Relaxed structures: In6P3As2Sb

In In6P3As2Sb, one As atom in 6 (site 2 of 2) was replaced by S, Sn or Te. All runs used one cell of 36 atoms, in which the atoms and the lattice relaxed.

In6P3As2Sb (P3m1), relaxed in PBEsol (GPAW):
{"group": "P3m1", "cell": {"a": 4.266, "c": 21.017}, "sites": [["As", "1b", "1/3", "2/3", 0.0385], ["As", "1c", "2/3", "1/3", 0.7121], ["In", "1a", 0, 0, 0.511], ["In", "1a", 0, 0, 0.9957], ["In", "1b", "1/3", "2/3", 0.1635], ["In", "1b", "1/3", "2/3", 0.6696], ["In", "1c", "2/3", "1/3", 0.3212], ["In", "1c", "2/3", "1/3", 0.8374], ["P", "1a", 0, 0, 0.8746], ["P", "1b", "1/3", "2/3", 0.5482], ["P", "1c", "2/3", "1/3", 0.201], ["Sb", "1a", 0, 0, 0.3773]]}

S substituting for As (site 2 of 2) in In6P3As2Sb (P3m1), 1 in 6, relaxed in PBEsol (GPAW):
{"group": "P31m", "cell": {"a": 7.434, "c": 20.821}, "sites": [["As", "2b", "1/3", "2/3", 0.0398], ["As", "3c", 0, 0.334, 0.7118], ["In", "1a", 0, 0, 0.1659], ["In", "1a", 0, 0, 0.6695], ["In", "2b", "1/3", "2/3", 0.1664], ["In", "2b", "1/3", "2/3", 0.669], ["In", "3c", 0, 0.331, 0.3222], ["In", "3c", 0, 0.3354, 0.8378], ["In", "3c", 0, 0.6648, 0.9953], ["In", "3c", 0, 0.6666, 0.5116], ["P", "1a", 0, 0, 0.5469], ["P", "2b", "1/3", "2/3", 0.5467], ["P", "3c", 0, 0.3328, 0.1997], ["P", "3c", 0, 0.6698, 0.874], ["S", "1a", 0, 0, 0.0377], ["Sb", "3c", 0, 0.6649, 0.3763]]}

Sn substituting for As (site 2 of 2) in In6P3As2Sb (P3m1), 1 in 6, spin-polarized, relaxed in PBEsol (GPAW):
{"group": "P31m", "cell": {"a": 7.397, "c": 21.213}, "sites": [["As", "2b", "1/3", "2/3", 0.0383], ["As", "3c", 0, 0.3325, 0.7111], ["In", "1a", 0, 0, 0.1679], ["In", "1a", 0, 0, 0.6689], ["In", "2b", "1/3", "2/3", 0.1636], ["In", "2b", "1/3", "2/3", 0.6695], ["In", "3c", 0, 0.3312, 0.8356], ["In", "3c", 0, 0.338, 0.3219], ["In", "3c", 0, 0.6569, 0.9923], ["In", "3c", 0, 0.6667, 0.5124], ["P", "1a", 0, 0, 0.5485], ["P", "2b", "1/3", "2/3", 0.5488], ["P", "3c", 0, 0.3361, 0.2034], ["P", "3c", 0, 0.6632, 0.8721], ["Sb", "3c", 0, 0.6704, 0.3793], ["Sn", "1a", 0, 0, 0.0396]]}

Te substituting for As (site 2 of 2) in In6P3As2Sb (P3m1), 1 in 6, relaxed in PBEsol (GPAW):
{"group": "P31m", "cell": {"a": 7.48, "c": 20.925}, "sites": [["As", "2b", "1/3", "2/3", 0.0402], ["As", "3c", 0, 0.3329, 0.7096], ["In", "1a", 0, 0, 0.1759], ["In", "1a", 0, 0, 0.6688], ["In", "2b", "1/3", "2/3", 0.1676], ["In", "2b", "1/3", "2/3", 0.6691], ["In", "3c", 0, 0.3339, 0.8349], ["In", "3c", 0, 0.335, 0.325], ["In", "3c", 0, 0.6406, 0.9908], ["In", "3c", 0, 0.6666, 0.5127], ["P", "1a", 0, 0, 0.5468], ["P", "2b", "1/3", "2/3", 0.5469], ["P", "3c", 0, 0.3357, 0.2028], ["P", "3c", 0, 0.6665, 0.8707], ["Sb", "3c", 0, 0.6678, 0.3778], ["Te", "1a", 0, 0, 0.0379]]}
